Relaxed structures: MgZnO2

In MgZnO2, one Zn atom in 8 (site 1 of 2) was replaced by Li or Ni. All runs used one cell of 32 atoms, in which the atoms and the lattice relaxed.

Li substituting for Zn (site 1 of 2) in MgZnO2 (R3m), 1 in 8, relaxed in PBEsol (VASP):
{"group": "R3m", "cell": {"a": 6.436, "c": 31.5}, "sites": [["Li", "3a", 0, 0, 0.502], ["Mg", "3a", 0, 0, 0.2492], ["Mg", "3a", 0, 0, 0.9991], ["Mg", "9b", 0.0045, 0.5022, 0.2488], ["Mg", "9b", 0.1669, 0.3338, 0.3325], ["O", "3a", 0, 0, 0.0622], ["O", "3a", 0, 0, 0.3122], ["O", "3a", 0, 0, 0.5632], ["O", "3a", 0, 0, 0.8128], ["O", "9b", 0.0002, 0.5001, 0.0624], ["O", "9b", 0.0003, 0.5002, 0.5627], ["O", "9b", 0.0031, 0.5016, 0.8126], ["O", "9b", 0.1669, 0.3339, 0.6456], ["Zn", "3a", 0, 0, 0.7503], ["Zn", "9b", 0.1667, 0.3333, 0.0847], ["Zn", "9b", 0.1688, 0.3376, 0.8338]]}

Ni substituting for Zn (site 1 of 2) in MgZnO2 (R3m), 1 in 8, spin-polarized, relaxed in PBEsol (VASP):
{"group": "R3m", "cell": {"a": 6.465, "c": 31.411}, "sites": [["Mg", "3a", 0, 0, 0.2494], ["Mg", "3a", 0, 0, 0.9994], ["Mg", "9b", 0.0005, 0.5002, 0.2488], ["Mg", "9b", 0.1667, 0.3334, 0.333], ["Ni", "3a", 0, 0, 0.4999], ["O", "3a", 0, 0, 0.0625], ["O", "3a", 0, 0, 0.3124], ["O", "3a", 0, 0, 0.5617], ["O", "3a", 0, 0, 0.813], ["O", "9b", 0.0003, 0.5002, 0.0625], ["O", "9b", 0.0007, 0.5003, 0.3119], ["O", "9b", 0.1668, 0.3337, 0.8965], ["O", "9b", 0.1676, 0.3351, 0.1468], ["Zn", "3a", 0, 0, 0.7502], ["Zn", "9b", 0.0004, 0.5002, 0.5005], ["Zn", "9b", 0.1667, 0.3335, 0.0838]]}

Ni substituting for Zn (site 1 of 2) in MgZnO2 (R3m), 1 in 8, spin-polarized, relaxed in r2SCAN (VASP):
{"group": "R3m", "cell": {"a": 6.454, "c": 31.422}, "sites": [["Mg", "3a", 0, 0, 0.2497], ["Mg", "3a", 0, 0, 0.9991], ["Mg", "9b", 0.0011, 0.5006, 0.2491], ["Mg", "9b", 0.1668, 0.3335, 0.3329], ["Ni", "3a", 0, 0, 0.4996], ["O", "3a", 0, 0, 0.0619], ["O", "3a", 0, 0, 0.3124], ["O", "3a", 0, 0, 0.5621], ["O", "3a", 0, 0, 0.813], ["O", "9b", 0.0002, 0.5001, 0.0622], ["O", "9b", 0.0005, 0.5003, 0.8132], ["O", "9b", 0.0007, 0.5003, 0.312], ["O", "9b", 0.1668, 0.3336, 0.8968], ["Zn", "3a", 0, 0, 0.7503], ["Zn", "9b", 0.0003, 0.5001, 0.5008], ["Zn", "9b", 0.0004, 0.5002, 0.7503]]}
